Relaxed structures: Ti2VO4

Films of Ti2VO4 with (100) faces were cut to different thicknesses. Each has the bulk's composition, and bare surfaces. Indices refer to the conventional cell of the ordered crystal (Fdd2). The in-plane lattice was held at the bulk's, and all atoms relaxed.

Ti2VO4 (Fdd2), spin-polarized, relaxed in r2SCAN (doubtful):
{"group": "Fdd2", "cell": {"a": 9.833, "b": 9.857, "c": 5.896}, "sites": [["O", "16b", 0.1114, 0.3344, 0.265], ["O", "16b", 0.1248, 0.0833, 0.4868], ["Ti", "16b", 0.0202, 0.2512, 0.0005], ["V", "8a", 0, 0, 0.2399]]}

The (100) surface of Ti2VO4 (Fdd2), 4.7 Å film, spin-polarized, relaxed in PBEsol:
14
Lattice="5.7804 0.0009 0 -2.8861 5.0084 0 0 0 16.9124" pbc="T T F"
O -0.156 1.512 6.538
O 0.99 4.477 7.285
V 3.877 1.372 7.354
O 3.09 3.062 7.358
Ti 1.018 2.613 7.565
Ti -2.766 4.947 7.738
O 1.926 0.828 7.816
O 4.816 0.828 9.096
Ti 0.124 4.948 9.175
Ti 3.908 2.614 9.347
V 0.987 1.372 9.558
O 0.2 3.062 9.554
O -1.9 4.476 9.627
O 2.734 1.512 10.374

The (100) surface of Ti2VO4 (Fdd2), 4.7 Å film, spin-polarized, relaxed in r2SCAN (doubtful):
14
Lattice="5.732 0.0926 0 -2.7825 5.0122 0 0 0 16.9124" pbc="T T F"
O -0.131 1.538 6.525
O 1.066 4.524 7.298
V 3.851 1.442 7.359
O 3.105 3.152 7.373
Ti 1.044 2.648 7.541
Ti -2.652 4.957 7.716
O 1.927 0.863 7.808
O 4.793 0.909 9.105
Ti 0.214 5.003 9.196
Ti 3.91 2.694 9.371
O 0.239 3.106 9.54
V 0.985 1.396 9.553
O -1.8 4.478 9.614
O 2.735 1.584 10.388

The (100) surface of Ti2VO4 (Fdd2), 7.1 Å film, spin-polarized, relaxed in PBEsol:
21
Lattice="5.7804 0.0009 0 -2.8861 5.0084 0 0 0 19.279" pbc="T T F"
O -0.183 1.605 6.549
O 1.285 4.371 6.634
Ti 1.229 2.62 7.227
V 3.721 1.194 7.257
Ti -2.748 4.928 7.546
O 3.234 3.034 7.853
O 1.906 0.702 8.024
O 0.305 3.133 8.869
O 4.779 0.651 8.956
V 0.776 1.344 9.64
Ti 4.224 2.576 9.596
Ti 0.122 4.946 9.683
O -1.823 4.466 10.323
O 2.562 1.829 10.41
O -0.344 2.001 11.255
O 1.013 4.318 11.426
Ti 5.642 0.08 11.733
V -0.824 3.82 12.022
Ti 1.656 2.373 12.052
O 3.145 3.297 12.645
O 1.482 0.643 12.73

The (100) surface of Ti2VO4 (Fdd2), 7.1 Å film, spin-polarized, relaxed in r2SCAN (doubtful):
21
Lattice="5.732 0.0926 0 -2.7825 5.0122 0 0 0 19.279" pbc="T T F"
O -0.124 1.641 6.432
O 1.328 4.459 6.463
V 3.643 1.337 7.103
Ti 1.21 2.766 7.079
Ti -2.654 4.963 7.41
O 3.169 3.174 7.88
O 1.872 0.726 8.011
O 4.683 0.757 8.831
O 0.317 3.129 8.833
V 0.748 1.295 9.64
Ti 4.17 2.66 9.616
Ti 0.222 4.941 9.663
O 2.553 1.838 10.446
O -1.683 4.435 10.448
O -0.306 1.985 11.268
O 1.168 4.33 11.399
Ti 5.625 0.179 11.869
Ti 1.792 2.43 12.2
V -0.661 3.823 12.176
O 1.484 0.712 12.847
O 3.2 3.377 12.816

The (100) surface of Ti2VO4 (Fdd2), 9.5 Å film, spin-polarized, relaxed in PBEsol:
28
Lattice="5.7804 0.0009 0 -2.8861 5.0084 0 0 0 21.6456" pbc="T T F"
O -0.201 1.607 6.557
O 1.256 4.379 6.643
V 3.681 1.207 7.207
Ti 1.211 2.623 7.232
Ti -2.797 4.947 7.586
O 3.217 3.049 7.868
O 1.872 0.706 8.052
O 0.256 3.112 8.86
O 4.7 0.715 8.954
Ti 4.197 2.672 9.649
V 0.732 1.343 9.691
Ti 0.057 4.911 9.705
O 2.544 1.854 10.369
O -1.876 4.498 10.398
O -0.433 1.993 11.248
O 1.101 4.358 11.277
Ti 1.5 2.407 11.941
Ti 5.64 0.168 11.997
V -0.711 3.847 11.955
O 3.257 3.219 12.692
O 1.699 0.608 12.786
O 0.429 3.211 13.593
O 4.66 0.545 13.777
Ti -1.354 2.443 14.06
Ti 2.654 0.119 14.413
V 2.238 3.711 14.439
O 2.699 1.875 15.003
O -1.644 4.111 15.088

The (100) surface of Ti2VO4 (Fdd2), 11.8 Å film, spin-polarized, relaxed in PBEsol:
35
Lattice="5.7804 0.0009 0 -2.8861 5.0084 0 0 0 24.0122" pbc="T T F"
O -0.155 1.578 6.543
O 1.3 4.346 6.651
V 3.737 1.174 7.205
Ti 1.243 2.587 7.257
Ti -2.745 4.918 7.576
O 3.264 3.018 7.902
O 1.931 0.677 8.025
O 4.737 0.696 8.946
O 0.281 3.094 8.872
V 0.775 1.312 9.625
Ti 4.243 2.63 9.684
Ti 0.093 4.904 9.695
O 2.577 1.813 10.402
O -1.825 4.476 10.425
O -0.323 1.958 11.255
O 1.119 4.287 11.256
Ti 5.64 0.096 12.002
Ti 1.6 2.43 12.01
V -0.693 3.803 12.006
O 1.708 0.606 12.756
O 3.305 3.202 12.757
O 4.617 0.634 13.61
O 0.456 3.158 13.587
Ti 2.755 0.025 14.317
Ti -1.288 2.485 14.329
V 2.197 3.831 14.387
O 2.571 1.948 15.066
O -1.793 4.293 15.14
O 1.069 4.515 15.988
O -0.463 1.831 16.11
Ti 1.298 2.582 16.436
V 3.484 1.32 16.808
Ti -2.713 4.873 16.755
O 1.669 0.792 17.361
O 2.892 3.159 17.47
